Relaxed structures: TeS2

The crystal structure of TeS2 was changed from P212121 to trigonal prismatic (2H) or octahedral (1T). The composition was held, and the atoms and the lattice relaxed within each structure's symmetry.

TeS2 (P212121), relaxed in r2SCAN+D3(BJ) (VASP):
{"group": "P2_12_12_1", "cell": {"a": 5.356, "b": 6.277, "c": 9.924}, "sites": [["S", "4a", 0.1959, 0.1945, 0.1793], ["S", "4a", 0.2449, 0.3994, 0.529], ["Te", "4a", 0.1828, 0.067, 0.3944]]}

TeS2 (P212121), relaxed in rev-vdW-DF2 (VASP):
{"group": "P2_12_12_1", "cell": {"a": 5.312, "b": 6.264, "c": 9.803}, "sites": [["S", "4a", 0.2044, 0.1957, 0.1708], ["S", "4a", 0.2486, 0.4039, 0.5286], ["Te", "4a", 0.1978, 0.0615, 0.3929]]}

TeS2 (P212121), relaxed in HSE06+D3(BJ) (VASP):
{"group": "P2_12_12_1", "cell": {"a": 5.188, "b": 6.001, "c": 9.798}, "sites": [["S", "4a", 0.2098, 0.1958, 0.1802], ["S", "4a", 0.2445, 0.3948, 0.5318], ["Te", "4a", 0.1906, 0.0518, 0.3953]]}

TeS2 (P63/mmc), unstable to distortion according to a learned potential, relaxed in r2SCAN+D3(BJ) (VASP):
{"group": "P6_3/mmc", "cell": {"a": 3.674, "c": 12.591}, "sites": [["S", "4f", "1/3", "2/3", 0.6154], ["Te", "2c", "1/3", "2/3", 0.25]]}

TeS2 (P63/mmc), unstable to distortion according to a learned potential, relaxed in rev-vdW-DF2 (VASP):
{"group": "P6_3/mmc", "cell": {"a": 3.694, "c": 12.469}, "sites": [["S", "4f", "1/3", "2/3", 0.6125], ["Te", "2c", "1/3", "2/3", 0.25]]}

TeS2 (P63/mmc), unstable to distortion according to a learned potential, relaxed in HSE06+D3(BJ) (VASP):
{"group": "P6_3/mmc", "cell": {"a": 3.619, "c": 12.214}, "sites": [["S", "4f", "1/3", "2/3", 0.6133], ["Te", "2c", "1/3", "2/3", 0.25]]}

TeS2 (P-3m1), relaxed in r2SCAN+D3(BJ) (VASP):
{"group": "P-3m1", "cell": {"a": 3.789, "c": 5.88}, "sites": [["S", "2d", "1/3", "2/3", 0.2625], ["Te", "1a", 0, 0, 0]]}

TeS2 (P-3m1), relaxed in rev-vdW-DF2 (VASP):
{"group": "P-3m1", "cell": {"a": 3.815, "c": 5.77}, "sites": [["S", "2d", "1/3", "2/3", 0.2714], ["Te", "1a", 0, 0, 0]]}

TeS2 (P-3m1), relaxed in HSE06+D3(BJ) (VASP):
{"group": "P-3m1", "cell": {"a": 3.734, "c": 5.671}, "sites": [["S", "2d", "1/3", "2/3", 0.2689], ["Te", "1a", 0, 0, 0]]}
